Relaxed structures: AsS2

In AsS2, every As atom was replaced by P, Sb or Bi. Each began in the structure of AsS2, and the atoms and the lattice relaxed within its symmetry.

AsS2 (P21), relaxed in HSE06+D3(BJ):
{"group": "P2_1", "cell": {"a": 6.941, "b": 9.76, "c": 7.772, "beta": 106.38}, "sites": [["As", "2a", 0.0294, 0.5085, 0.3756], ["As", "2a", 0.1058, 0.0169, 0.1545], ["As", "2a", 0.2741, 0.7852, 0.9405], ["As", "2a", 0.4023, 0.7911, 0.4689], ["S", "2a", 0.0507, 0.7906, 0.1126], ["S", "2a", 0.0527, 0.7879, 0.6578], ["S", "2a", 0.2393, 0.4827, 0.662], ["S", "2a", 0.2671, 0.5064, 0.2165], ["S", "2a", 0.3186, 0.0124, 0.4388], ["S", "2a", 0.3216, 0.0118, 0.9781], ["S", "2a", 0.3614, 0.2916, 0.6883], ["S", "2a", 0.3918, 0.316, 0.2421]]}

PS2 (P21), relaxed in r2SCAN+D3(BJ) (doubtful: two programs disagree under rVV10):
{"group": "P2_1", "cell": {"a": 7.249, "b": 9.957, "c": 7.689, "beta": 105.77}, "sites": [["P", "2a", 0.0921, 0.4971, 0.3913], ["P", "2a", 0.0994, 0.0046, 0.1472], ["P", "2a", 0.2037, 0.7908, 0.9138], ["P", "2a", 0.3886, 0.8068, 0.4615], ["S", "2a", 0.0096, 0.7967, 0.6484], ["S", "2a", 0.0232, 0.7984, 0.0986], ["S", "2a", 0.2613, 0.4738, 0.6637], ["S", "2a", 0.2816, 0.9971, 0.9665], ["S", "2a", 0.2848, 0.0063, 0.4168], ["S", "2a", 0.2945, 0.5083, 0.2337], ["S", "2a", 0.4064, 0.2922, 0.6914], ["S", "2a", 0.4454, 0.3291, 0.2646]]}

PS2 (P21), relaxed in rVV10 (doubtful: two programs disagree under rVV10):
{"group": "P2_1", "cell": {"a": 7.313, "b": 9.993, "c": 7.725, "beta": 105.66}, "sites": [["P", "2a", 0.0883, 0.498, 0.3937], ["P", "2a", 0.0971, 0.0058, 0.1484], ["P", "2a", 0.2097, 0.7912, 0.9138], ["P", "2a", 0.3862, 0.8052, 0.4633], ["S", "2a", 0.0102, 0.7946, 0.6463], ["S", "2a", 0.0255, 0.7966, 0.0998], ["S", "2a", 0.2629, 0.4732, 0.6686], ["S", "2a", 0.2812, 0.0007, 0.9651], ["S", "2a", 0.2873, 0.0083, 0.42], ["S", "2a", 0.2919, 0.51, 0.2316], ["S", "2a", 0.4077, 0.2892, 0.6938], ["S", "2a", 0.4421, 0.3282, 0.26]]}

PS2 (P21), relaxed in HSE06+D3(BJ):
{"group": "P2_1", "cell": {"a": 7.026, "b": 9.709, "c": 7.563, "beta": 106.01}, "sites": [["P", "2a", 0.0905, 0.5006, 0.3912], ["P", "2a", 0.0918, 0.0076, 0.1451], ["P", "2a", 0.2053, 0.7878, 0.9156], ["P", "2a", 0.3802, 0.8034, 0.4602], ["S", "2a", 0.0067, 0.7948, 0.6456], ["S", "2a", 0.016, 0.7971, 0.0977], ["S", "2a", 0.268, 0.4778, 0.6671], ["S", "2a", 0.2809, 0.0084, 0.4192], ["S", "2a", 0.2815, 0.9993, 0.9663], ["S", "2a", 0.2989, 0.5095, 0.2322], ["S", "2a", 0.4088, 0.2902, 0.6941], ["S", "2a", 0.4458, 0.3244, 0.2621]]}

SbS2 (P21), relaxed in r2SCAN+D3(BJ):
{"group": "P2_1", "cell": {"a": 7.208, "b": 10.326, "c": 8.058, "beta": 106.3}, "sites": [["S", "2a", 0.0733, 0.7859, 0.1282], ["S", "2a", 0.0762, 0.7852, 0.6579], ["S", "2a", 0.2362, 0.4846, 0.6708], ["S", "2a", 0.2515, 0.4983, 0.2019], ["S", "2a", 0.3264, 0.0146, 0.4473], ["S", "2a", 0.3283, 0.0166, 0.9701], ["S", "2a", 0.3467, 0.3002, 0.6984], ["S", "2a", 0.3625, 0.314, 0.2265], ["Sb", "2a", 0.0107, 0.0167, 0.6311], ["Sb", "2a", 0.0859, 0.0234, 0.1483], ["Sb", "2a", 0.3263, 0.7799, 0.9569], ["Sb", "2a", 0.399, 0.7817, 0.4701]]}

SbS2 (P21), relaxed in rVV10:
{"group": "P2_1", "cell": {"a": 7.313, "b": 10.38, "c": 8.128, "beta": 106.2}, "sites": [["S", "2a", 0.0825, 0.7834, 0.1342], ["S", "2a", 0.084, 0.7818, 0.6566], ["S", "2a", 0.2347, 0.4878, 0.6747], ["S", "2a", 0.2453, 0.498, 0.1962], ["S", "2a", 0.3307, 0.0173, 0.4507], ["S", "2a", 0.3316, 0.0195, 0.9669], ["S", "2a", 0.341, 0.3004, 0.702], ["S", "2a", 0.3527, 0.3108, 0.2206], ["Sb", "2a", 0.0237, 0.018, 0.6318], ["Sb", "2a", 0.0826, 0.0254, 0.1462], ["Sb", "2a", 0.3442, 0.7791, 0.9614], ["Sb", "2a", 0.3988, 0.7794, 0.4702]]}

SbS2 (P21), relaxed in HSE06+D3(BJ):
{"group": "P2_1", "cell": {"a": 7.018, "b": 9.994, "c": 7.921, "beta": 106.48}, "sites": [["S", "2a", 0.0668, 0.7852, 0.1291], ["S", "2a", 0.0714, 0.784, 0.6544], ["S", "2a", 0.242, 0.4897, 0.6742], ["S", "2a", 0.2531, 0.4996, 0.1994], ["S", "2a", 0.3271, 0.0159, 0.4507], ["S", "2a", 0.3308, 0.0175, 0.9683], ["S", "2a", 0.3482, 0.2985, 0.7012], ["S", "2a", 0.3609, 0.3087, 0.2231], ["Sb", "2a", 0.0148, 0.0236, 0.6308], ["Sb", "2a", 0.0831, 0.0299, 0.1464], ["Sb", "2a", 0.3275, 0.7736, 0.9584], ["Sb", "2a", 0.3946, 0.7747, 0.4701]]}

BiS2 (P21), relaxed in r2SCAN+D3(BJ):
{"group": "P2_1", "cell": {"a": 4.028, "b": 10.15, "c": 7.311, "beta": 105.95}, "sites": [["Bi", "2a", 0.0601, 0.7315, 0.6188], ["Bi", "2a", 0.279, 0.9677, 0.0579], ["S", "2a", 0.0856, 0.478, 0.6702], ["S", "2a", 0.2958, 0.223, 0.0921], ["S", "2a", 0.3702, 0.5045, 0.2402], ["S", "2a", 0.4209, 0.6949, 0.34]]}

BiS2 (P21), relaxed in rVV10:
{"group": "P2_1", "cell": {"a": 4.097, "b": 10.276, "c": 7.421, "beta": 105.97}, "sites": [["Bi", "2a", 0.0585, 0.732, 0.6155], ["Bi", "2a", 0.2792, 0.9662, 0.0583], ["S", "2a", 0.0848, 0.4759, 0.6685], ["S", "2a", 0.297, 0.2245, 0.0944], ["S", "2a", 0.3701, 0.5044, 0.2401], ["S", "2a", 0.4189, 0.6964, 0.3357]]}

BiS2 (P21), relaxed in HSE06+D3(BJ):
{"group": "P2_1", "cell": {"a": 3.963, "b": 9.87, "c": 7.189, "beta": 105.99}, "sites": [["Bi", "2a", 0.0608, 0.7396, 0.6214], ["Bi", "2a", 0.2803, 0.9603, 0.0601], ["S", "2a", 0.0845, 0.4787, 0.6688], ["S", "2a", 0.2919, 0.2234, 0.0839], ["S", "2a", 0.3726, 0.501, 0.2453], ["S", "2a", 0.4215, 0.6966, 0.3427]]}

SbS2 (P21), held on the lattice of AsS2, relaxed in r2SCAN+D3(BJ):
{"group": "P2_1", "cell": {"a": 7.16, "b": 10.013, "c": 7.923, "beta": 106.13}, "sites": [["S", "2a", 0.074, 0.7838, 0.1322], ["S", "2a", 0.0755, 0.7825, 0.6541], ["S", "2a", 0.2399, 0.4893, 0.6758], ["S", "2a", 0.2498, 0.4987, 0.1968], ["S", "2a", 0.3256, 0.0172, 0.4511], ["S", "2a", 0.327, 0.0192, 0.9647], ["S", "2a", 0.3502, 0.2994, 0.7047], ["S", "2a", 0.3608, 0.3089, 0.2222], ["Sb", "2a", 0.0184, 0.0222, 0.6318], ["Sb", "2a", 0.0808, 0.029, 0.1464], ["Sb", "2a", 0.3344, 0.7749, 0.9591], ["Sb", "2a", 0.3927, 0.7758, 0.4692]]}

SbS2 (P21), held on the lattice of AsS2, relaxed in rVV10:
{"group": "P2_1", "cell": {"a": 7.211, "b": 10.069, "c": 7.955, "beta": 106.13}, "sites": [["S", "2a", 0.0796, 0.781, 0.1405], ["S", "2a", 0.0799, 0.7801, 0.649], ["S", "2a", 0.2426, 0.4942, 0.6828], ["S", "2a", 0.2459, 0.4978, 0.1898], ["S", "2a", 0.3284, 0.0199, 0.4557], ["S", "2a", 0.3288, 0.0209, 0.96], ["S", "2a", 0.3468, 0.3008, 0.7091], ["S", "2a", 0.3507, 0.3046, 0.2141], ["Sb", "2a", 0.0404, 0.0264, 0.6353], ["Sb", "2a", 0.0647, 0.0298, 0.1414], ["Sb", "2a", 0.3591, 0.7728, 0.9661], ["Sb", "2a", 0.3821, 0.7726, 0.4698]]}

SbS2 (P21), held on the lattice of AsS2, relaxed in HSE06+D3(BJ):
{"group": "P2_1", "cell": {"a": 6.947, "b": 9.761, "c": 7.767, "beta": 106.37}, "sites": [["S", "2a", 0.067, 0.7837, 0.1339], ["S", "2a", 0.0694, 0.7824, 0.6496], ["S", "2a", 0.2456, 0.4941, 0.6801], ["S", "2a", 0.2515, 0.4999, 0.1941], ["S", "2a", 0.3278, 0.0176, 0.4547], ["S", "2a", 0.3302, 0.0189, 0.9627], ["S", "2a", 0.351, 0.2984, 0.7073], ["S", "2a", 0.3584, 0.3045, 0.2179], ["Sb", "2a", 0.0271, 0.0294, 0.6325], ["Sb", "2a", 0.0746, 0.0344, 0.1435], ["Sb", "2a", 0.3384, 0.7687, 0.961], ["Sb", "2a", 0.386, 0.769, 0.4692]]}
